Relaxed structures: LiIrGa2

In LiIrGa2, every Ir atom was replaced by Co, Ni, Pt or Au. Each began in the structure of LiIrGa2, and the atoms and the lattice relaxed within its symmetry.

LiCoGa2 (Fm-3m), relaxed in PBEsol (GPAW):
{"group": "Fm-3m", "cell": {"a": 5.822}, "sites": [["Co", "4a", 0, 0, 0], ["Ga", "8c", 0.25, 0.25, 0.25], ["Li", "4b", 0, 0, 0.5]]}

LiCoGa2 (Fm-3m), relaxed in LDA (VASP):
{"group": "Fm-3m", "cell": {"a": 5.717}, "sites": [["Co", "4a", 0, 0, 0], ["Ga", "8c", 0.25, 0.25, 0.25], ["Li", "4b", 0, 0, 0.5]]}

LiCoGa2 (Fm-3m), relaxed in r2SCAN (GPAW):
{"group": "Fm-3m", "cell": {"a": 5.824}, "sites": [["Co", "4a", 0, 0, 0], ["Ga", "8c", 0.25, 0.25, 0.25], ["Li", "4b", 0, 0, 0.5]]}

LiNiGa2 (Fm-3m), relaxed in PBEsol (GPAW):
{"group": "Fm-3m", "cell": {"a": 5.852}, "sites": [["Ga", "8c", 0.25, 0.25, 0.25], ["Li", "4b", 0, 0, 0.5], ["Ni", "4a", 0, 0, 0]]}

LiNiGa2 (Fm-3m), relaxed in LDA (VASP):
{"group": "Fm-3m", "cell": {"a": 5.751}, "sites": [["Ga", "8c", 0.25, 0.25, 0.25], ["Li", "4b", 0, 0, 0.5], ["Ni", "4a", 0, 0, 0]]}

LiAuGa2 (Fm-3m), unstable to distortion according to a learned potential, relaxed in PBEsol (GPAW):
{"group": "Fm-3m", "cell": {"a": 6.313}, "sites": [["Au", "4a", 0, 0, 0], ["Ga", "8c", 0.25, 0.25, 0.25], ["Li", "4b", 0, 0, 0.5]]}

LiAuGa2 (Fm-3m), unstable to distortion according to a learned potential, relaxed in LDA (VASP):
{"group": "Fm-3m", "cell": {"a": 6.225}, "sites": [["Au", "4a", 0, 0, 0], ["Ga", "8c", 0.25, 0.25, 0.25], ["Li", "4b", 0, 0, 0.5]]}

LiAuGa2 (Fm-3m), unstable to distortion according to a learned potential, relaxed in r2SCAN (GPAW):
{"group": "Fm-3m", "cell": {"a": 6.327}, "sites": [["Au", "4a", 0, 0, 0], ["Ga", "8c", 0.25, 0.25, 0.25], ["Li", "4b", 0, 0, 0.5]]}

LiAuGa2 (Fm-3m), held on the lattice of LiIrGa2, relaxed in PBEsol (GPAW):
{"group": "Fm-3m", "cell": {"a": 6.034}, "sites": [["Au", "4a", 0, 0, 0], ["Ga", "8c", 0.25, 0.25, 0.25], ["Li", "4b", 0, 0, 0.5]]}

LiAuGa2 (Fm-3m), held on the lattice of LiIrGa2, relaxed in LDA (VASP):
{"group": "Fm-3m", "cell": {"a": 5.967}, "sites": [["Au", "4a", 0, 0, 0], ["Ga", "8c", 0.25, 0.25, 0.25], ["Li", "4b", 0, 0, 0.5]]}

LiAuGa2 (Fm-3m), held on the lattice of LiIrGa2, relaxed in r2SCAN (GPAW):
{"group": "Fm-3m", "cell": {"a": 6.034}, "sites": [["Au", "4a", 0, 0, 0], ["Ga", "8c", 0.25, 0.25, 0.25], ["Li", "4b", 0, 0, 0.5]]}
